Relaxed structures: SnO2

Films of SnO2 with (0001) faces were cut to different thicknesses. Each has the bulk's composition, and bare surfaces. The in-plane lattice was held at the bulk's, and all atoms relaxed.

The (0001) surface of SnO2 (P3221), 6.3 Å film, relaxed in PBEsol (Quantum ESPRESSO):
9
Lattice="5.2284 0 0 -2.6142 4.5279 0 0 0 18.1399" pbc="T T F"
O 4.002 0.355 7.486
O -1.288 3.291 7.955
O 1.144 1.433 8.164
Sn 1.858 3.214 8.368
Sn -0.905 1.567 9.07
Sn -1.098 4.526 9.772
O 0.801 4.254 9.976
O 3.023 2.76 10.185
O 0.306 1.239 10.654

The (0001) surface of SnO2 (P3221), 8.3 Å film, relaxed in PBEsol (Quantum ESPRESSO):
12
Lattice="5.2284 0 0 -2.6142 4.5279 0 0 0 20.2252" pbc="T T F"
O 3.02 0.626 7.055
O 2.805 3.316 7.821
Sn 0.86 3.456 7.83
O 0.21 1.734 8.391
Sn 3.476 1.723 8.746
O 0.542 4.434 9.653
O 3.569 2.687 10.572
Sn -0.246 3.871 11.479
O 1.396 1.049 11.834
Sn 2.562 2.473 12.395
O 1.469 4.087 12.404
O -0.968 2.929 13.17

The (0001) surface of SnO2 (P3221), 10.4 Å film, relaxed in PBEsol (Quantum ESPRESSO):
15
Lattice="5.2284 0 0 -2.6142 4.5279 0 0 0 22.3105" pbc="T T F"
O 3.474 1.188 7.056
O -1.958 3.895 7.829
Sn 1.325 4.002 7.793
O 0.666 2.275 8.319
Sn -1.293 2.282 8.746
O 3.57 0.436 9.635
O -1.335 3.012 10.613
Sn 2.352 0 11.155
O 1.28 1.516 11.698
O 0.956 4.092 12.675
Sn 1.322 2.246 13.564
O 3.28 2.252 13.992
Sn 3.94 0.526 14.517
O 0.656 0.633 14.482
O 0.859 3.34 15.254
